Relaxed structures: Pt5PdAg2

One point defect at a time was put into Pt5PdAg2: Pd vacancy; Pd-on-Ag antisite; Pt vacancy (next to 4 Pd and 8 Pt). The perfect cell has 32 atoms. Its lattice was held, and the atoms relaxed.

Pt5PdAg2 (C2/m), relaxed in r2SCAN (VASP):
{"group": "C2/m", "cell": {"a": 5.538, "b": 5.538, "c": 8.649, "beta": 108.67}, "sites": [["Ag", "4i", 0.2497, 0.5, 0.4994], ["Pd", "2a", 0, 0, 0], ["Pt", "2b", 0, 0.5, 0], ["Pt", "8j", 0.1301, 0.25, 0.7598]]}

Pt5PdAg2 (C2/m), relaxed in PBEsol (Quantum ESPRESSO):
{"group": "C2/m", "cell": {"a": 5.505, "b": 5.505, "c": 8.53, "beta": 108.83}, "sites": [["Ag", "4i", 0.2497, 0.5, 0.4994], ["Pd", "2a", 0, 0, 0], ["Pt", "2b", 0, 0.5, 0], ["Pt", "8j", 0.1294, 0.25, 0.759]]}

A neutral Pd vacancy in Pt5PdAg2 (C2/m), 32-atom cell, relaxed in r2SCAN (VASP):
{"group": "C2/m", "cell": {"a": 11.076, "b": 11.076, "c": 8.649, "beta": 108.67}, "sites": [["Ag", "4i", 0.1249, 0, 0.5018], ["Ag", "4i", 0.1257, 0.5, 0.5005], ["Ag", "8j", 0.1249, 0.2494, 0.4998], ["Pd", "2b", 0, 0.5, 0], ["Pd", "4e", 0.25, 0.25, 0], ["Pt", "4g", 0, 0.2449, 0], ["Pt", "4i", 0.2449, 0, 0.0005], ["Pt", "8j", 0.0636, 0.1218, 0.7674], ["Pt", "8j", 0.0659, 0.3742, 0.7614], ["Pt", "8j", 0.1805, 0.122, 0.2338], ["Pt", "8j", 0.1852, 0.3742, 0.2378]]}

A neutral Pd vacancy in Pt5PdAg2 (C2/m), 32-atom cell, relaxed in PBEsol (Quantum ESPRESSO):
{"group": "C2/m", "cell": {"a": 11.01, "b": 11.01, "c": 8.53, "beta": 108.83}, "sites": [["Ag", "4i", 0.1248, 0, 0.5017], ["Ag", "4i", 0.1258, 0.5, 0.5007], ["Ag", "8j", 0.1249, 0.2493, 0.4998], ["Pd", "2b", 0, 0.5, 0], ["Pd", "4e", 0.25, 0.25, 0], ["Pt", "4g", 0, 0.2455, 0], ["Pt", "4i", 0.2455, 0, 0.0005], ["Pt", "8j", 0.0634, 0.1218, 0.7663], ["Pt", "8j", 0.0657, 0.3742, 0.7602], ["Pt", "8j", 0.1807, 0.1221, 0.2348], ["Pt", "8j", 0.1855, 0.3742, 0.239]]}

A neutral Pd-on-Ag antisite in Pt5PdAg2 (C2/m), 32-atom cell, relaxed in r2SCAN (VASP):
32
Lattice="-7.8321 0 0 0 7.8321 0 1.958 1.958 -8.1937" pbc="T T T"
Pt -3.912 3.921 -8.184
Pd 1.953 5.879 -8.182
Pt -0.004 7.828 -8.193
Pd -1.953 9.785 -8.182
Pt -3.915 1.955 -6.236
Pt 0 1.958 -6.228
Pt -5.878 3.917 -6.236
Pt -1.955 3.931 -6.204
Pt -3.901 5.877 -6.204
Pt -0.013 5.875 -6.197
Pt -5.874 7.832 -6.228
Pt -1.957 7.819 -6.197
Ag -5.874 1.958 -4.095
Ag -1.958 1.958 -4.094
Ag -3.917 3.915 -4.11
Ag 0.001 3.914 -4.104
Ag -5.874 5.874 -4.094
Pd -1.958 5.874 -4.065
Ag -3.918 7.834 -4.104
Ag 0.001 7.833 -4.096
Pt -3.918 1.958 -1.969
Pt 0.002 1.961 -1.961
Pt -5.874 3.914 -1.969
Pt -1.959 3.921 -1.994
Pt -3.911 5.873 -1.994
Pt -0.006 5.87 -1.988
Pt -5.872 7.834 -1.961
Pt -1.962 7.826 -1.988
Pt -1.963 1.962 -0.015
Pd -3.911 3.921 -0.003
Pt -5.87 5.869 -0.015
Pd -0.005 7.827 -0.008

A neutral Pd-on-Ag antisite in Pt5PdAg2 (C2/m), 32-atom cell, relaxed in PBEsol (Quantum ESPRESSO):
32
Lattice="-7.7854 0 0 0 7.7854 0 1.9464 1.9464 -8.0737" pbc="T T T"
Pt -3.888 3.897 -8.066
Pd 1.942 5.844 -8.064
Pt -0.004 7.781 -8.072
Pd -1.942 9.727 -8.064
Pt -3.892 1.943 -6.137
Pt 0 1.946 -6.129
Pt -5.842 3.893 -6.137
Pt -1.944 3.906 -6.109
Pt -3.88 5.842 -6.109
Pt -0.012 5.84 -6.102
Pt -5.839 7.785 -6.129
Pt -1.945 7.774 -6.102
Ag -5.839 1.946 -4.034
Ag -1.946 1.946 -4.034
Ag -3.894 3.891 -4.048
Ag 0.002 3.891 -4.043
Ag -5.839 5.839 -4.034
Pd -1.946 5.839 -4.014
Ag -3.895 7.787 -4.043
Ag 0.002 7.787 -4.036
Pt -1.947 3.899 -1.97
Pt -3.886 5.838 -1.97
Pt -0.007 5.836 -1.964
Pt -1.949 7.778 -1.964
Pt -3.893 1.946 -1.946
Pt 0.001 1.949 -1.939
Pt -5.839 3.892 -1.946
Pt -5.837 7.786 -1.939
Pt -1.951 1.95 -0.012
Pd -3.888 3.897 -0.003
Pt -5.835 5.834 -0.012
Pd -0.005 7.781 -0.007

A neutral Pt vacancy (next to 4 Pd and 8 Pt) in Pt5PdAg2 (C2/m), 32-atom cell, relaxed in r2SCAN (VASP):
{"group": "C2/m", "cell": {"a": 11.076, "b": 11.076, "c": 8.649, "beta": 108.67}, "sites": [["Ag", "4i", 0.1244, 0.5, 0.4981], ["Ag", "4i", 0.1253, 0, 0.5008], ["Ag", "8j", 0.1251, 0.25, 0.5003], ["Pd", "4g", 0, 0.2423, 0], ["Pd", "4i", 0.2424, 0, 0.0006], ["Pt", "2b", 0, 0.5, 0], ["Pt", "4e", 0.25, 0.25, 0], ["Pt", "8j", 0.0632, 0.1226, 0.7627], ["Pt", "8j", 0.0663, 0.3746, 0.7628], ["Pt", "8j", 0.1825, 0.1227, 0.2387], ["Pt", "8j", 0.1846, 0.3746, 0.2362]]}

A neutral Pt vacancy (next to 4 Pd and 8 Pt) in Pt5PdAg2 (C2/m), 32-atom cell, relaxed in PBEsol (Quantum ESPRESSO):
{"group": "C2/m", "cell": {"a": 11.01, "b": 11.01, "c": 8.53, "beta": 108.83}, "sites": [["Ag", "4i", 0.1246, 0.5, 0.4986], ["Ag", "4i", 0.1252, 0, 0.5007], ["Ag", "8j", 0.1251, 0.2499, 0.5003], ["Pd", "4g", 0, 0.2431, 0], ["Pd", "4i", 0.2431, 0, 0.0005], ["Pt", "2b", 0, 0.5, 0], ["Pt", "4e", 0.25, 0.25, 0], ["Pt", "8j", 0.0631, 0.1226, 0.7621], ["Pt", "8j", 0.0659, 0.3745, 0.7615], ["Pt", "8j", 0.1826, 0.1228, 0.2391], ["Pt", "8j", 0.1849, 0.3746, 0.2376]]}
